Relaxed structures: Cd5Se3Te2

Films of Cd5Se3Te2 with (100) faces were cut to different thicknesses. Each has the bulk's composition, and bare surfaces. Indices refer to the conventional cell of the ordered crystal (I-4m2). On the cubic axes of the simpler crystal in which Se and Te aren't told apart, (100) is of the type {110}. The in-plane lattice was held at the bulk's, and all atoms relaxed.

Cd5Se3Te2 (I-4m2), relaxed in HSE06:
{"group": "I-4m2", "cell": {"a": 4.471, "c": 31.453}, "sites": [["Cd", "2a", 0, 0, 0], ["Cd", "4e", 0, 0, 0.2027], ["Cd", "4e", 0, 0, 0.4059], ["Se", "2d", 0, 0.5, 0.75], ["Se", "4f", 0, 0.5, 0.5469], ["Te", "4f", 0, 0.5, 0.1484]]}

The (100) surface of Cd5Se3Te2 (I-4m2), 4.4 Å film, relaxed in HSE06:
20
Lattice="31.4506 0 0 0 4.4711 0 0 0 15.2117" pbc="T T F"
Te 4.525 0.001 6.138
Te 10.782 0.001 6.153
Se 23.332 0.001 6.313
Se 17.027 0.001 6.387
Se 29.656 0.001 6.383
Cd 3.306 2.236 7.216
Cd 22.302 2.236 7.228
Cd 9.592 2.236 7.265
Cd 15.976 2.236 7.262
Cd 28.617 2.236 7.281
Cd 0.251 0.001 7.95
Cd 12.892 0.001 7.931
Cd 25.318 0.001 7.947
Cd 6.577 0.001 7.984
Cd 19.031 0.001 7.996
Se 1.301 2.236 8.825
Se 13.931 2.236 8.828
Se 7.607 2.236 8.899
Te 20.25 2.236 9.074
Te 26.507 2.236 9.059

The (100) surface of Cd5Se3Te2 (I-4m2), 4.4 Å film, relaxed in PBEsol:
20
Lattice="31.045 0 0 0 4.4291 0 0 0 15.2117" pbc="T T F"
Te 4.442 0.001 6.156
Te 10.663 0.001 6.17
Se 16.782 0.001 6.345
Se 23.031 0.001 6.298
Se 29.292 0.001 6.334
Cd 22.019 2.215 7.243
Cd 3.244 2.215 7.257
Cd 9.481 2.215 7.29
Cd 15.764 2.215 7.272
Cd 28.27 2.215 7.264
Cd 0.242 0.001 7.94
Cd 12.747 0.001 7.948
Cd 25.003 0.001 7.922
Cd 6.496 0.001 7.969
Cd 18.766 0.001 7.955
Se 1.259 2.215 8.866
Se 7.508 2.215 8.913
Se 13.77 2.215 8.878
Te 26.185 2.215 9.042
Te 19.964 2.215 9.056

The (100) surface of Cd5Se3Te2 (I-4m2), 4.4 Å film, relaxed in r2SCAN:
20
Lattice="31.3511 0 0 0 4.4685 0 0 0 15.2117" pbc="T T F"
Te 4.491 0.001 6.147
Te 10.758 0.001 6.161
Se 23.254 0.001 6.302
Se 16.95 0.001 6.36
Se 29.571 0.001 6.351
Cd 3.287 2.235 7.249
Cd 22.238 2.235 7.238
Cd 9.575 2.235 7.288
Cd 15.924 2.235 7.27
Cd 28.545 2.235 7.27
Cd 0.248 0.001 7.941
Cd 12.869 0.001 7.941
Cd 25.251 0.001 7.924
Cd 6.562 0.001 7.974
Cd 18.963 0.001 7.962
Se 1.274 2.235 8.852
Se 7.579 2.235 8.909
Se 13.896 2.235 8.861
Te 20.167 2.235 9.065
Te 26.434 2.235 9.051

The (100) surface of Cd5Se3Te2 (I-4m2), 6.6 Å film, relaxed in HSE06:
30
Lattice="31.4506 0 0 0 4.4711 0 0 0 17.4235" pbc="T T F"
Te 4.742 0.001 6.21
Te 10.995 0.001 6.212
Se 17.073 0.001 6.409
Se 23.569 0.001 6.4
Se 30.033 0.001 6.38
Cd 3.313 2.236 6.926
Cd 9.568 2.236 6.933
Cd 15.847 2.236 6.944
Cd 22.32 2.236 6.895
Cd 28.787 2.236 6.882
Cd 6.093 0.001 8.712
Cd 12.354 0.001 8.712
Cd 18.413 0.001 8.712
Cd 24.89 0.001 8.712
Cd 31.313 0.001 8.712
Se 1.396 2.236 8.712
Se 7.645 2.236 8.712
Se 13.9 2.236 8.712
Te 20.185 2.236 8.712
Te 26.663 2.236 8.712
Cd 3.313 2.236 10.498
Cd 9.568 2.236 10.49
Cd 15.847 2.236 10.479
Cd 22.32 2.236 10.528
Cd 28.787 2.236 10.541
Se 17.073 0.001 11.015
Se 23.569 0.001 11.024
Se 30.033 0.001 11.043
Te 4.742 0.001 11.214
Te 10.995 0.001 11.212

The (100) surface of Cd5Se3Te2 (I-4m2), 6.6 Å film, relaxed in PBEsol:
30
Lattice="31.045 0 0 0 4.4291 0 0 0 17.4235" pbc="T T F"
Te 4.683 0.001 6.215
Te 10.855 0.001 6.221
Se 16.868 0.001 6.409
Se 23.288 0.001 6.398
Se 29.662 0.001 6.375
Cd 28.435 2.215 6.934
Cd 3.279 2.215 6.977
Cd 9.451 2.216 6.988
Cd 15.66 2.215 6.999
Cd 22.057 2.216 6.95
Cd 5.976 0.001 8.712
Cd 12.162 0.001 8.712
Cd 18.156 0.001 8.712
Cd 24.55 0.001 8.712
Cd 30.877 0.001 8.712
Se 1.347 2.215 8.712
Se 7.51 2.215 8.712
Se 13.694 2.215 8.712
Te 19.91 2.215 8.712
Te 26.303 2.215 8.712
Cd 3.279 2.215 10.446
Cd 9.451 2.215 10.436
Cd 15.66 2.216 10.424
Cd 22.057 2.215 10.473
Cd 28.435 2.216 10.49
Se 16.868 0.001 11.015
Se 23.288 0.001 11.026
Se 29.662 0.001 11.049
Te 4.683 0.001 11.208
Te 10.855 0 11.203

The (100) surface of Cd5Se3Te2 (I-4m2), 6.6 Å film, relaxed in r2SCAN:
30
Lattice="31.3511 0 0 0 4.4685 0 0 0 17.4235" pbc="T T F"
Te 4.729 0.001 6.2
Te 10.959 0.001 6.203
Se 17.015 0.001 6.402
Se 23.502 0.001 6.394
Se 29.953 0.001 6.369
Cd 3.31 2.235 6.946
Cd 22.265 2.235 6.921
Cd 28.719 2.235 6.904
Cd 9.542 2.235 6.955
Cd 15.8 2.235 6.965
Cd 6.053 0.001 8.712
Cd 12.293 0.001 8.712
Cd 18.335 0.001 8.712
Cd 24.803 0.001 8.712
Cd 31.203 0.001 8.712
Se 1.379 2.235 8.712
Se 7.603 2.235 8.712
Se 13.838 2.235 8.712
Te 20.109 2.235 8.712
Te 26.578 2.235 8.712
Cd 3.31 2.235 10.478
Cd 9.542 2.235 10.469
Cd 15.8 2.235 10.458
Cd 22.265 2.235 10.503
Cd 28.719 2.235 10.52
Se 17.015 0.001 11.022
Se 23.502 0.001 11.03
Se 29.953 0.001 11.054
Te 4.729 0.001 11.224
Te 10.959 0.001 11.221

The (100) surface of Cd5Se3Te2 (I-4m2), 8.8 Å film, relaxed in HSE06:
40
Lattice="31.4506 0 0 0 4.4711 0 0 0 19.6352" pbc="T T F"
Se 23.689 0.001 5.927
Se 16.867 0.001 6.045
Te 10.708 0.001 6.361
Se 30.307 0.001 6.465
Cd 22.482 2.237 6.526
Te 4.722 0.001 6.622
Cd 15.779 2.237 6.845
Cd 29.056 2.237 6.967
Cd 9.47 2.237 7.405
Cd 3.377 2.237 7.522
Cd 18.56 0.001 8.047
Cd 25.063 0.001 8.165
Te 20.283 2.237 8.234
Te 26.758 2.237 8.537
Cd 12.441 0.001 8.557
Se 13.95 2.237 8.708
Cd 31.42 0.001 8.847
Cd 6.188 0.001 9.005
Se 1.426 2.237 9.237
Se 7.684 2.237 9.294
Se 23.41 0.001 10.341
Se 17.151 0.001 10.398
Cd 21.914 2.237 10.63
Cd 15.695 2.237 10.788
Se 29.675 0.001 10.927
Te 11.033 0.001 11.098
Cd 28.166 2.237 11.078
Te 4.557 0.001 11.401
Cd 9.338 2.237 11.47
Cd 2.834 2.237 11.589
Cd 19.103 0.001 12.113
Cd 25.195 0.001 12.23
Cd 13.331 0.001 12.668
Cd 0.054 0.001 12.79
Te 20.447 2.237 13.013
Cd 6.756 0.001 13.11
Se 14.582 2.237 13.17
Te 26.433 2.237 13.274
Se 1.141 2.237 13.59
Se 7.964 2.237 13.709

The (100) surface of Cd5Se3Te2 (I-4m2), 8.8 Å film, relaxed in PBEsol:
40
Lattice="31.045 0 0 0 4.4291 0 0 0 19.6352" pbc="T T F"
Se 23.403 0.001 5.93
Se 16.642 0.001 6.046
Te 10.552 0.001 6.378
Se 29.947 0.001 6.48
Te 4.663 0.002 6.647
Cd 22.219 2.216 6.588
Cd 15.592 2.216 6.905
Cd 28.714 2.216 7.04
Cd 9.357 2.216 7.471
Cd 3.352 2.216 7.596
Cd 18.308 0.001 8.042
Cd 24.736 0.001 8.168
Te 20.011 2.215 8.245
Cd 12.257 0.001 8.563
Te 26.409 2.216 8.557
Se 13.749 2.215 8.726
Cd 31.005 0.001 8.862
Cd 6.092 0.001 9.022
Se 1.395 2.216 9.274
Se 7.568 2.216 9.329
Se 23.091 0.001 10.307
Se 16.917 0.001 10.361
Cd 21.614 2.215 10.613
Cd 15.483 2.215 10.773
Se 29.271 0.001 10.91
Te 10.887 0.001 11.078
Cd 27.78 2.216 11.072
Te 4.489 0.001 11.39
Cd 9.213 2.216 11.467
Cd 2.786 2.216 11.593
Cd 18.875 0 12.04
Cd 24.879 0.001 12.165
Cd 13.192 0.001 12.596
Cd 0.07 0.001 12.73
Cd 6.697 0.001 13.047
Te 20.185 2.215 12.989
Se 14.425 2.215 13.156
Te 26.075 2.215 13.258
Se 1.12 2.216 13.589
Se 7.88 2.215 13.705

The (100) surface of Cd5Se3Te2 (I-4m2), 8.8 Å film, relaxed in r2SCAN:
40
Lattice="31.3511 0 0 0 4.4685 0 0 0 19.6352" pbc="T T F"
Se 23.623 0.001 5.914
Se 16.797 0.001 6.031
Te 10.66 0.001 6.355
Se 30.238 0.001 6.459
Te 4.705 0.001 6.62
Cd 22.434 2.235 6.552
Cd 15.736 2.235 6.868
Cd 28.999 2.235 7
Cd 9.446 2.235 7.436
Cd 3.378 2.235 7.558
Cd 18.488 0.001 8.03
Cd 24.982 0.001 8.158
Te 20.21 2.235 8.228
Te 26.676 2.235 8.536
Cd 12.387 0.001 8.554
Se 13.892 2.235 8.716
Cd 31.318 0.001 8.852
Cd 6.157 0.001 9.01
Se 1.413 2.235 9.258
Se 7.649 2.235 9.314
Se 23.324 0.001 10.321
Se 17.088 0.001 10.377
Cd 21.833 2.235 10.625
Cd 15.642 2.235 10.783
Se 29.567 0.001 10.919
Te 11.001 0.001 11.1
Cd 28.062 2.235 11.082
Te 4.534 0.001 11.407
Cd 9.307 2.235 11.478
Cd 2.812 2.235 11.605
Cd 19.053 0.001 12.077
Cd 25.121 0.001 12.199
Cd 13.323 0.001 12.636
Cd 0.06 0.001 12.767
Te 20.38 2.235 13.015
Cd 6.759 0.001 13.084
Se 14.562 2.235 13.176
Te 26.336 2.235 13.28
Se 1.121 2.235 13.605
Se 7.948 2.235 13.722
